Relaxed structures: Y2ScAlO6

In Y2ScAlO6, every Al atom was replaced by Ti, Ga or In. Each began in the structure of Y2ScAlO6, and the atoms and the lattice relaxed within its symmetry.

Y2ScTiO6 (R-3), spin-polarized, relaxed in PBEsol (VASP):
{"group": "R-3", "cell": {"a": 5.596, "c": 13.374}, "sites": [["O", "18f", 0.0192, 0.6177, 0.7544], ["Sc", "3b", 0, 0, 0.5], ["Ti", "3a", 0, 0, 0], ["Y", "6c", 0, 0, 0.2229]]}

Y2ScGaO6 (R-3), relaxed in PBEsol (VASP):
{"group": "R-3", "cell": {"a": 5.537, "c": 13.347}, "sites": [["Ga", "3a", 0, 0, 0], ["O", "18f", 0.0217, 0.6147, 0.7542], ["Sc", "3b", 0, 0, 0.5], ["Y", "6c", 0, 0, 0.2277]]}

Y2ScInO6 (R-3), relaxed in PBEsol (VASP):
{"group": "R-3", "cell": {"a": 5.631, "c": 14.633}, "sites": [["In", "3a", 0, 0, 0], ["O", "18f", 0.0171, 0.3929, 0.7612], ["Sc", "3b", 0, 0, 0.5], ["Y", "6c", 0, 0, 0.2126]]}

Y2ScGaO6 (R-3), held on the lattice of Y2ScAlO6, relaxed in r2SCAN (VASP):
{"group": "R-3", "cell": {"a": 5.487, "c": 13.081}, "sites": [["Ga", "3a", 0, 0, 0], ["O", "18f", 0.018, 0.6105, 0.752], ["Sc", "3b", 0, 0, 0.5], ["Y", "6c", 0, 0, 0.2355]]}

Y2ScGaO6 (R-3), held on the lattice of Y2ScAlO6, relaxed in PBEsol (VASP):
{"group": "R-3", "cell": {"a": 5.466, "c": 13.04}, "sites": [["Ga", "3a", 0, 0, 0], ["O", "18f", 0.0185, 0.6114, 0.7527], ["Sc", "3b", 0, 0, 0.5], ["Y", "6c", 0, 0, 0.2335]]}
